Crystal record: BaSrRuPbO6 (I-4)

This crystal was modelled from Sr2RuSnO6 (I4/m; itself made from SrRuO3 by substitution) by replacing 50% of the Sr by Ba in an ordered pattern, then replacing Sn by Pb.

Method
Our DFT code relaxed the cell in PBE, with our DFT code's soft PAW datasets, plane waves to 420 eV, Gaussian smearing of 0.1 eV. A copy was also relaxed with the machine-learned potential MACE-MPA-0.

Computing times, on virtual CPUs of a shared Intel Xeon (Granite Rapids) server
Method | k-points | One run
PBE (our DFT code) | 7×7×7 | 88 s on 2 CPUs
r2SCAN (VASP) | 7×7×7 | not given
HSEsol (our DFT code) | 4×4×4 | 2.3 min on 8 CPUs
MACE-MPA-0 | n/a | under 1 s on 1 CPU
One run is the wall time to compute the 10-atom cell from scratch, at fixed geometry with those k-points, plus any analysis of its bands, orbitals and charges, which differs between methods.

A machine-learned potential finds that this structure, once disturbed, distorts and gains at least 10 meV per atom. The density of states is a broadened average over interpolated bands, and can be 20% or more from the value at the Fermi level itself. Bulk BaSrRuPbO6 was computed with parallel spins. At its relaxed geometry under PBE, the lower of two antiparallel starts ends within 15 meV per magnetic atom, so the true order is left open.

Properties
Formation energy (eV/atom): PBE gives −1.728, MACE-MPA-0 gives −1.876
Spin moment per atom (μB): PBE gives 0.24
Volume per atom (Å³): PBE gives 15.02, MACE-MPA-0 gives 15.30
Density of states at E_F (states/eV per atom): PBE gives 0.21

It has no band gap in PBE, and the states at the Fermi level are mainly O p and Ru d.

Stability
At 0 K, MACE-MPA-0 finds it unstable, with imaginary vibration at the zone centre (down to 98i cm⁻¹).

Structure
data_BaSrRuPbO6
_symmetry_space_group_name_H-M 'I-4'
_symmetry_Int_Tables_number 82
_cell_length_a 5.871
_cell_length_b 5.871
_cell_length_c 8.715
_cell_angle_alpha 90
_cell_angle_beta 90
_cell_angle_gamma 90
loop_
_atom_site_label
_atom_site_fract_x
_atom_site_fract_y
_atom_site_fract_z
O1 0.3426 0.2067 0.0132
O2 0 0 0.2706
Ba1 0 0.5 0.25
Sr1 0.5 0 0.25
Ru1 0 0 0.5
Pb1 0 0 0